Relaxed structures: SnGe5

In SnGe5, every Sn atom was replaced by Si or Pb. Each began in the structure of SnGe5, and the atoms and the lattice relaxed within its symmetry.

SnGe5 (P21), relaxed in PBEsol (VASP):
{"group": "P2_1", "cell": {"a": 6.008, "b": 6.077, "c": 7.21, "beta": 90.3}, "sites": [["Ge", "2a", 0.0828, 0.6293, 0.8649], ["Ge", "2a", 0.1222, 0.326, 0.6275], ["Ge", "2a", 0.1551, 0.9117, 0.6223], ["Ge", "2a", 0.3275, 0.1072, 0.1329], ["Ge", "2a", 0.433, 0.351, 0.3945], ["Sn", "2a", 0.3834, 0.6748, 0.1425]]}
